Relaxed structures: Sr4Zn

Films of Sr4Zn with (101) faces were cut to different thicknesses. Each has the bulk's composition, and bare surfaces. The in-plane lattice was held at the bulk's, and all atoms relaxed.

Sr4Zn (I4/m), relaxed in PBEsol (Quantum ESPRESSO):
{"group": "I4/m", "cell": {"a": 10.186, "c": 4.012}, "sites": [["Sr", "8h", 0.0662, 0.7448, 0.5], ["Zn", "2a", 0, 0, 0]]}

The (101) surface of Sr4Zn (I4/m), 3.7 Å film, relaxed in r2SCAN (VASP):
5
Lattice="7.6642 0.0028 0 -0.5487 7.6446 0 0 0 16.2402" pbc="T T F"
Sr 1.468 0.202 6.616
Sr 4.499 5.822 7.696
Zn 6.562 1.029 8.12
Sr 0.412 3.877 8.544
Sr 3.991 1.852 9.624

The (101) surface of Sr4Zn (I4/m), 3.7 Å film, relaxed in PBEsol (Quantum ESPRESSO):
5
Lattice="7.4772 0 0 -0.538 7.4578 0 0 0 16.2402" pbc="T T F"
Sr 1.474 0.251 6.601
Sr 4.373 5.635 7.688
Zn 6.401 1.001 8.12
Sr 0.415 3.825 8.552
Sr 3.851 1.751 9.639

The (101) surface of Sr4Zn (I4/m), 7.5 Å film, relaxed in r2SCAN (VASP):
10
Lattice="7.6642 0.0028 0 -0.5487 7.6446 0 0 0 19.9758" pbc="T T F"
Sr 4.89 6.84 6.549
Sr 1.498 0.027 7.712
Sr 4.063 3.039 8.294
Zn 6.457 0.954 8.949
Sr 0.01 4.03 9.413
Sr 3.799 6.695 10.563
Zn 5.564 2.129 11.026
Sr 0.294 0.041 11.681
Sr 2.858 3.054 12.264
Sr 6.582 3.888 13.426

The (101) surface of Sr4Zn (I4/m), 7.5 Å film, relaxed in PBEsol (Quantum ESPRESSO):
10
Lattice="7.4772 0 0 -0.538 7.4578 0 0 0 19.9758" pbc="T T F"
Sr 4.787 6.596 6.588
Sr 0.953 7.445 7.721
Sr 3.934 2.943 8.346
Zn 6.31 0.896 8.947
Sr 0.003 3.943 9.438
Sr 3.708 6.518 10.538
Zn 5.417 2.108 11.029
Sr 0.316 0.06 11.629
Sr 2.758 3.016 12.255
Sr 6.401 3.866 13.388

The (101) surface of Sr4Zn (I4/m), 11.2 Å film, relaxed in r2SCAN (VASP):
15
Lattice="7.6642 0.0028 0 -0.5487 7.6446 0 0 0 23.7114" pbc="T T F"
Sr 4.88 6.219 6.493
Sr 0.971 7.503 7.199
Zn 6.456 0.913 8.46
Sr 3.843 2.767 8.901
Sr -0.192 3.991 9.418
Sr 3.973 6.814 10.316
Sr 0.595 0.414 11.041
Zn 5.459 2.055 11.856
Sr 2.659 3.692 12.67
Sr 6.397 4.94 13.395
Sr 3.446 0.115 14.293
Sr 7.076 1.342 14.81
Zn 4.463 3.196 15.251
Sr 1.734 4.248 16.513
Sr 5.49 5.534 17.218

The (101) surface of Sr4Zn (I4/m), 11.2 Å film, relaxed in PBEsol (Quantum ESPRESSO):
15
Lattice="7.4772 0 0 -0.538 7.4578 0 0 0 23.7114" pbc="T T F"
Sr 4.84 5.929 6.584
Sr 1.019 7.244 7.268
Zn 6.322 0.876 8.484
Sr 3.713 2.668 8.983
Sr -0.203 3.895 9.51
Sr 3.907 6.596 10.324
Sr 0.618 0.387 11.033
Zn 5.325 2.002 11.856
Sr 2.555 3.617 12.678
Sr 6.206 4.866 13.387
Sr 3.377 0.11 14.201
Sr 6.937 1.337 14.728
Zn 4.329 3.128 15.228
Sr 1.616 4.219 16.443
Sr 5.273 5.533 17.128
